Relaxed structures: Rh2Pd

Films of Rh2Pd with (100) faces were cut to different thicknesses. Each has the bulk's composition, and bare surfaces. Indices refer to the conventional cell of the ordered crystal (I4/mmm). On the cubic axes of the simpler crystal in which Rh and Pd aren't told apart, (100) is of the type {110}. The in-plane lattice was held at the bulk's, and all atoms relaxed.

Rh2Pd (I4/mmm), relaxed in PBEsol:
{"group": "I4/mmm", "cell": {"a": 2.694, "c": 11.47}, "sites": [["Pd", "2a", 0, 0, 0], ["Rh", "4e", 0, 0, 0.3288]]}

Rh2Pd (I4/mmm), relaxed in r2SCAN+SOC:
{"group": "I4/mmm", "cell": {"a": 2.713, "c": 11.537}, "sites": [["Pd", "2a", 0, 0, 0], ["Rh", "4e", 0, 0, 0.3284]]}

The (100) surface of Rh2Pd (I4/mmm), 4.0 Å film, relaxed in r2SCAN:
9
Lattice="11.5316 0 0 0 2.7119 0 0 0 15.6992" pbc="T T F"
Pd 5.766 1.356 6.417
Rh 2.08 1.356 6.656
Rh 9.451 1.356 6.656
Pd 0 0 7.85
Rh 3.969 0 7.85
Rh 7.563 0 7.85
Rh 2.08 1.356 9.043
Rh 9.451 1.356 9.043
Pd 5.766 1.356 9.282

The (100) surface of Rh2Pd (I4/mmm), 4.0 Å film, relaxed in PBEsol:
9
Lattice="11.4694 0 0 0 2.6937 0 0 0 15.6992" pbc="T T F"
Pd 5.735 1.347 6.445
Rh 2.051 1.347 6.654
Rh 9.419 1.347 6.654
Pd 0 0 7.85
Rh 3.935 0 7.85
Rh 7.534 0 7.85
Rh 2.051 1.347 9.045
Rh 9.419 1.347 9.045
Pd 5.735 1.347 9.254

The (100) surface of Rh2Pd (I4/mmm), 4.0 Å film, relaxed in r2SCAN+SOC:
9
Lattice="11.5365 0 0 0 2.7126 0 0 0 15.6992" pbc="T T F"
Pd 5.768 1.356 6.429
Rh 2.073 1.356 6.653
Rh 9.464 1.356 6.653
Pd 0 0 7.85
Rh 3.96 0 7.85
Rh 7.576 0 7.85
Rh 2.073 1.356 9.046
Rh 9.464 1.356 9.046
Pd 5.768 1.356 9.27

The (100) surface of Rh2Pd (I4/mmm), 5.4 Å film, relaxed in r2SCAN:
12
Lattice="11.5316 0 0 0 2.7119 0 0 0 17.0488" pbc="T T F"
Rh 2.114 1.356 6.578
Rh 9.417 1.356 6.578
Pd 5.766 1.356 6.672
Pd 0 0 7.535
Rh 3.867 0 7.929
Rh 7.664 0 7.929
Rh 1.899 1.356 9.12
Rh 9.633 1.356 9.12
Pd 5.766 1.356 9.514
Pd 0 0 10.376
Rh 3.651 0 10.471
Rh 7.88 0 10.471

The (100) surface of Rh2Pd (I4/mmm), 5.4 Å film, relaxed in PBEsol:
12
Lattice="11.4694 0 0 0 2.6937 0 0 0 17.0488" pbc="T T F"
Rh 2.088 1.347 6.587
Rh 9.382 1.347 6.587
Pd 5.735 1.347 6.674
Pd 0 0 7.568
Rh 3.843 0 7.919
Rh 7.627 0 7.919
Rh 1.892 1.347 9.13
Rh 9.577 1.347 9.13
Pd 5.735 1.347 9.481
Pd 0 0 10.375
Rh 3.647 0 10.462
Rh 7.823 0 10.462

The (100) surface of Rh2Pd (I4/mmm), 5.4 Å film, relaxed in r2SCAN+SOC:
12
Lattice="11.5365 0 0 0 2.7126 0 0 0 17.0488" pbc="T T F"
Rh 2.118 1.356 6.575
Rh 9.418 1.356 6.575
Pd 5.768 1.356 6.674
Pd 0 0 7.529
Rh 3.869 0 7.932
Rh 7.667 0 7.932
Rh 1.899 1.356 9.117
Rh 9.638 1.356 9.117
Pd 5.768 1.356 9.519
Pd 0 0 10.375
Rh 3.65 0 10.474
Rh 7.886 0 10.474

The (100) surface of Rh2Pd (I4/mmm), 6.7 Å film, relaxed in r2SCAN:
15
Lattice="11.5316 0 0 0 2.7119 0 0 0 18.3984" pbc="T T F"
Pd 5.766 1.356 6.521
Rh 1.984 1.356 6.632
Rh 9.548 1.356 6.632
Pd 0 0 7.793
Rh 3.824 0 7.804
Rh 7.708 0 7.804
Rh 2.001 1.356 9.199
Pd 5.766 1.356 9.199
Rh 9.53 1.356 9.199
Pd 0 0 10.605
Rh 3.824 0 10.594
Rh 7.708 0 10.594
Rh 1.984 1.356 11.767
Rh 9.548 1.356 11.767
Pd 5.766 1.356 11.877

The (100) surface of Rh2Pd (I4/mmm), 6.7 Å film, relaxed in PBEsol:
15
Lattice="11.4694 0 0 0 2.6937 0 0 0 18.3984" pbc="T T F"
Pd 5.735 1.347 6.543
Rh 1.971 1.347 6.644
Rh 9.498 1.347 6.644
Pd 0 0 7.803
Rh 3.805 0 7.817
Rh 7.664 0 7.817
Rh 1.978 1.347 9.199
Pd 5.735 1.347 9.199
Rh 9.491 1.347 9.199
Pd 0 0 10.595
Rh 3.805 0 10.581
Rh 7.664 0 10.581
Rh 1.971 1.347 11.755
Rh 9.498 1.347 11.755
Pd 5.735 1.347 11.856

The (100) surface of Rh2Pd (I4/mmm), 6.7 Å film, relaxed in r2SCAN+SOC:
15
Lattice="11.5365 0 0 0 2.7126 0 0 0 18.3984" pbc="T T F"
Pd 5.768 1.356 6.523
Rh 1.986 1.356 6.631
Rh 9.55 1.356 6.631
Pd 0 0 7.792
Rh 3.825 0 7.805
Rh 7.712 0 7.805
Rh 1.998 1.356 9.199
Pd 5.768 1.356 9.199
Rh 9.538 1.356 9.199
Pd 0 0 10.606
Rh 3.825 0 10.593
Rh 7.712 0 10.593
Rh 1.986 1.356 11.767
Rh 9.55 1.356 11.767
Pd 5.768 1.356 11.876

The (100) surface of Rh2Pd (I4/mmm), 8.1 Å film, relaxed in r2SCAN:
18
Lattice="11.5316 0 0 0 2.7119 0 0 0 19.748" pbc="T T F"
Pd 5.766 1.356 6.543
Rh 2.093 1.356 6.617
Rh 9.438 1.356 6.617
Pd 0 0 7.6
Rh 3.893 0 7.904
Rh 7.638 0 7.904
Rh 1.996 1.356 9.13
Rh 9.535 1.356 9.13
Pd 5.766 1.356 9.346
Pd 0 0 10.402
Rh 3.769 0 10.618
Rh 7.762 0 10.618
Rh 1.873 1.356 11.844
Rh 9.659 1.356 11.844
Pd 5.766 1.356 12.148
Rh 3.672 0 13.131
Rh 7.859 0 13.131
Pd 0 0 13.205

The (100) surface of Rh2Pd (I4/mmm), 8.1 Å film, relaxed in PBEsol:
18
Lattice="11.4694 0 0 0 2.6937 0 0 0 19.748" pbc="T T F"
Rh 2.063 1.347 6.634
Pd 5.735 1.347 6.572
Rh 9.406 1.347 6.634
Pd 0 0 7.649
Rh 3.861 0 7.905
Rh 7.608 0 7.905
Rh 1.976 1.347 9.154
Rh 9.493 1.347 9.154
Pd 5.735 1.347 9.327
Pd 0 0 10.421
Rh 3.758 0 10.594
Rh 7.711 0 10.594
Rh 1.873 1.347 11.843
Rh 9.596 1.347 11.843
Pd 5.735 1.347 12.099
Rh 3.672 0 13.114
Rh 7.798 0 13.114
Pd 0 0 13.176

The (100) surface of Rh2Pd (I4/mmm), 8.1 Å film, relaxed in r2SCAN+SOC:
18
Lattice="11.5365 0 0 0 2.7126 0 0 0 19.748" pbc="T T F"
Pd 5.768 1.356 6.546
Rh 2.087 1.356 6.616
Rh 9.45 1.356 6.616
Pd 0 0 7.615
Rh 3.889 0 7.898
Rh 7.648 0 7.898
Rh 1.995 1.356 9.134
Rh 9.541 1.356 9.134
Pd 5.768 1.356 9.335
Pd 0 0 10.413
Rh 3.773 0 10.614
Rh 7.763 0 10.614
Rh 1.88 1.356 11.85
Rh 9.657 1.356 11.85
Pd 5.768 1.356 12.133
Rh 3.682 0 13.132
Rh 7.855 0 13.132
Pd 0 0 13.202
